Relaxed structures: Ga7NP3As3

In Ga7NP3As3, every Ga atom was replaced by B, Al or In. Each began in the structure of Ga7NP3As3, and the atoms and the lattice relaxed within its symmetry.

B7NP3As3 (R3m), unstable to distortion according to a learned potential, relaxed in PBEsol (VASP):
{"group": "R3m", "cell": {"a": 3.212, "c": 54.845}, "sites": [["As", "3a", 0, 0, 0.3183], ["As", "3a", 0, 0, 0.75], ["As", "3a", 0, 0, 0.8959], ["B", "3a", 0, 0, 0.1441], ["B", "3a", 0, 0, 0.281], ["B", "3a", 0, 0, 0.4303], ["B", "3a", 0, 0, 0.577], ["B", "3a", 0, 0, 0.7122], ["B", "3a", 0, 0, 0.8581], ["B", "3a", 0, 0, 0.9985], ["N", "3a", 0, 0, 0.6054], ["P", "3a", 0, 0, 0.0339], ["P", "3a", 0, 0, 0.1799], ["P", "3a", 0, 0, 0.4656]]}

Al7NP3As3 (R3m), unstable to distortion according to a learned potential, relaxed in r2SCAN (VASP):
{"group": "R3m", "cell": {"a": 3.834, "c": 65.795}, "sites": [["Al", "3a", 0, 0, 0.0027], ["Al", "3a", 0, 0, 0.1404], ["Al", "3a", 0, 0, 0.2879], ["Al", "3a", 0, 0, 0.4223], ["Al", "3a", 0, 0, 0.5702], ["Al", "3a", 0, 0, 0.7199], ["Al", "3a", 0, 0, 0.8553], ["As", "3a", 0, 0, 0.1033], ["As", "3a", 0, 0, 0.2507], ["As", "3a", 0, 0, 0.6831], ["N", "3a", 0, 0, 0.3938], ["P", "3a", 0, 0, 0.5343], ["P", "3a", 0, 0, 0.8193], ["P", "3a", 0, 0, 0.9668]]}

Al7NP3As3 (R3m), unstable to distortion according to a learned potential, relaxed in PBEsol (VASP):
{"group": "R3m", "cell": {"a": 3.833, "c": 65.868}, "sites": [["Al", "3a", 0, 0, 0.0027], ["Al", "3a", 0, 0, 0.1405], ["Al", "3a", 0, 0, 0.2879], ["Al", "3a", 0, 0, 0.4222], ["Al", "3a", 0, 0, 0.5701], ["Al", "3a", 0, 0, 0.7201], ["Al", "3a", 0, 0, 0.8553], ["As", "3a", 0, 0, 0.1033], ["As", "3a", 0, 0, 0.2507], ["As", "3a", 0, 0, 0.6832], ["N", "3a", 0, 0, 0.3936], ["P", "3a", 0, 0, 0.5342], ["P", "3a", 0, 0, 0.8193], ["P", "3a", 0, 0, 0.9668]]}

In7NP3As3 (R3m), relaxed in r2SCAN (VASP):
{"group": "R3m", "cell": {"a": 4.152, "c": 71.365}, "sites": [["As", "3a", 0, 0, 0.1042], ["As", "3a", 0, 0, 0.2506], ["As", "3a", 0, 0, 0.6823], ["In", "3a", 0, 0, 0.002], ["In", "3a", 0, 0, 0.141], ["In", "3a", 0, 0, 0.2875], ["In", "3a", 0, 0, 0.4235], ["In", "3a", 0, 0, 0.5702], ["In", "3a", 0, 0, 0.7193], ["In", "3a", 0, 0, 0.8556], ["N", "3a", 0, 0, 0.3931], ["P", "3a", 0, 0, 0.5345], ["P", "3a", 0, 0, 0.8199], ["P", "3a", 0, 0, 0.9663]]}

In7NP3As3 (R3m), relaxed in PBEsol (VASP):
{"group": "R3m", "cell": {"a": 4.135, "c": 71.13}, "sites": [["As", "3a", 0, 0, 0.1042], ["As", "3a", 0, 0, 0.2506], ["As", "3a", 0, 0, 0.6824], ["In", "3a", 0, 0, 0.002], ["In", "3a", 0, 0, 0.1411], ["In", "3a", 0, 0, 0.2875], ["In", "3a", 0, 0, 0.4234], ["In", "3a", 0, 0, 0.5701], ["In", "3a", 0, 0, 0.7194], ["In", "3a", 0, 0, 0.8556], ["N", "3a", 0, 0, 0.393], ["P", "3a", 0, 0, 0.5344], ["P", "3a", 0, 0, 0.8199], ["P", "3a", 0, 0, 0.9663]]}

Al7NP3As3 (R3m), held on the lattice of Ga7NP3As3, relaxed in r2SCAN (VASP):
{"group": "R3m", "cell": {"a": 3.842, "c": 65.779}, "sites": [["Al", "3a", 0, 0, 0.0027], ["Al", "3a", 0, 0, 0.1405], ["Al", "3a", 0, 0, 0.2879], ["Al", "3a", 0, 0, 0.4224], ["Al", "3a", 0, 0, 0.5702], ["Al", "3a", 0, 0, 0.72], ["Al", "3a", 0, 0, 0.8553], ["As", "3a", 0, 0, 0.1033], ["As", "3a", 0, 0, 0.2507], ["As", "3a", 0, 0, 0.683], ["N", "3a", 0, 0, 0.3938], ["P", "3a", 0, 0, 0.5342], ["P", "3a", 0, 0, 0.8193], ["P", "3a", 0, 0, 0.9667]]}

Al7NP3As3 (R3m), held on the lattice of Ga7NP3As3, relaxed in PBEsol (VASP):
{"group": "R3m", "cell": {"a": 3.834, "c": 65.683}, "sites": [["Al", "3a", 0, 0, 0.0027], ["Al", "3a", 0, 0, 0.1405], ["Al", "3a", 0, 0, 0.2879], ["Al", "3a", 0, 0, 0.4223], ["Al", "3a", 0, 0, 0.5701], ["Al", "3a", 0, 0, 0.7202], ["Al", "3a", 0, 0, 0.8553], ["As", "3a", 0, 0, 0.1033], ["As", "3a", 0, 0, 0.2507], ["As", "3a", 0, 0, 0.6832], ["N", "3a", 0, 0, 0.3936], ["P", "3a", 0, 0, 0.5342], ["P", "3a", 0, 0, 0.8193], ["P", "3a", 0, 0, 0.9667]]}
